Relaxed structures: Hf3TaRh2

Films of Hf3TaRh2 with (110) faces were cut to different thicknesses. Each has the bulk's composition, and bare surfaces. The in-plane lattice was held at the bulk's, and all atoms relaxed.

The (110) surface of Hf3TaRh2 (P4/mmm), 4.6 Å film, relaxed in r2SCAN:
12
Lattice="10.0931 0 0 0 4.6312 0 0 0 15.3061" pbc="T T F"
Hf 3.117 2.316 6.441
Hf 6.976 2.316 6.441
Hf 0 2.316 6.483
Rh 1.595 0 6.717
Rh 8.498 0 6.717
Ta 5.047 0 6.893
Ta 5.047 2.316 8.413
Rh 1.595 2.316 8.59
Rh 8.498 2.316 8.59
Hf 0 0 8.823
Hf 3.117 0 8.865
Hf 6.976 0 8.865

The (110) surface of Hf3TaRh2 (P4/mmm), 4.6 Å film, relaxed in PBEsol:
12
Lattice="9.9593 0 0 0 4.612 0 0 0 15.3061" pbc="T T F"
Hf 3.097 2.306 6.434
Hf 6.863 2.306 6.434
Hf 0 2.306 6.486
Rh 1.582 0 6.725
Rh 8.377 0 6.725
Ta 4.98 0 6.895
Ta 4.98 2.306 8.411
Rh 1.582 2.306 8.581
Rh 8.377 2.306 8.581
Hf 0 0 8.82
Hf 3.097 0 8.872
Hf 6.863 0 8.872

The (110) surface of Hf3TaRh2 (P4/mmm), 6.9 Å film, relaxed in r2SCAN:
18
Lattice="10.0931 0 0 0 4.6312 0 0 0 17.6122" pbc="T T F"
Hf 0 2.316 6.411
Hf 3.192 2.316 6.492
Hf 6.901 2.316 6.492
Rh 1.564 0 6.641
Rh 8.529 0 6.641
Ta 5.047 0 6.934
Hf 0 0 8.806
Hf 3.023 0 8.806
Hf 7.07 0 8.806
Rh 1.51 2.316 8.806
Ta 5.047 2.316 8.806
Rh 8.583 2.316 8.806
Ta 5.047 0 10.678
Rh 1.564 0 10.971
Rh 8.529 0 10.971
Hf 3.192 2.316 11.121
Hf 6.901 2.316 11.121
Hf 0 2.316 11.201

The (110) surface of Hf3TaRh2 (P4/mmm), 6.9 Å film, relaxed in PBEsol:
18
Lattice="9.9593 0 0 0 4.612 0 0 0 17.6122" pbc="T T F"
Hf 0 2.306 6.435
Hf 3.168 2.306 6.49
Hf 6.791 2.306 6.49
Rh 1.554 0 6.654
Rh 8.405 0 6.654
Ta 4.98 0 6.893
Hf 0 0 8.806
Hf 3.022 0 8.806
Hf 6.937 0 8.806
Rh 1.504 2.306 8.806
Ta 4.98 2.306 8.806
Rh 8.455 2.306 8.806
Ta 4.98 0 10.719
Rh 1.554 0 10.958
Rh 8.405 0 10.958
Hf 3.168 2.306 11.122
Hf 6.791 2.306 11.122
Hf 0 2.306 11.177

The (110) surface of Hf3TaRh2 (P4/mmm), 9.2 Å film, relaxed in r2SCAN:
24
Lattice="10.0931 0 0 0 4.6312 0 0 0 19.9182" pbc="T T F"
Hf 0 2.316 6.405
Hf 3.188 2.316 6.472
Hf 6.905 2.316 6.472
Rh 1.58 0 6.675
Rh 8.513 0 6.675
Ta 5.047 0 6.845
Rh 1.531 2.316 8.742
Ta 5.047 2.316 8.722
Rh 8.562 2.316 8.742
Hf 0 0 8.779
Hf 3.171 0 8.847
Hf 6.922 0 8.847
Hf 0 2.316 11.139
Hf 3.171 2.316 11.072
Hf 6.922 2.316 11.072
Rh 1.531 0 11.176
Ta 5.047 0 11.197
Rh 8.562 0 11.176
Ta 5.047 2.316 13.074
Rh 1.58 2.316 13.244
Rh 8.513 2.316 13.244
Hf 3.188 0 13.446
Hf 6.905 0 13.446
Hf 0 0 13.513

The (110) surface of Hf3TaRh2 (P4/mmm), 9.2 Å film, relaxed in PBEsol:
24
Lattice="9.9593 0 0 0 4.612 0 0 0 19.9182" pbc="T T F"
Hf 0 2.306 6.424
Hf 3.16 2.306 6.483
Hf 6.799 2.306 6.483
Rh 1.566 0 6.688
Rh 8.394 0 6.688
Ta 4.98 0 6.856
Rh 1.52 2.306 8.733
Ta 4.98 2.306 8.717
Rh 8.439 2.306 8.733
Hf 0 0 8.795
Hf 3.134 0 8.858
Hf 6.825 0 8.858
Hf 0 2.306 11.123
Hf 3.134 2.306 11.06
Hf 6.825 2.306 11.06
Rh 1.52 0 11.185
Ta 4.98 0 11.201
Rh 8.439 0 11.185
Ta 4.98 2.306 13.062
Rh 1.566 2.306 13.231
Rh 8.394 2.306 13.231
Hf 3.16 0 13.436
Hf 6.799 0 13.436
Hf 0 0 13.495
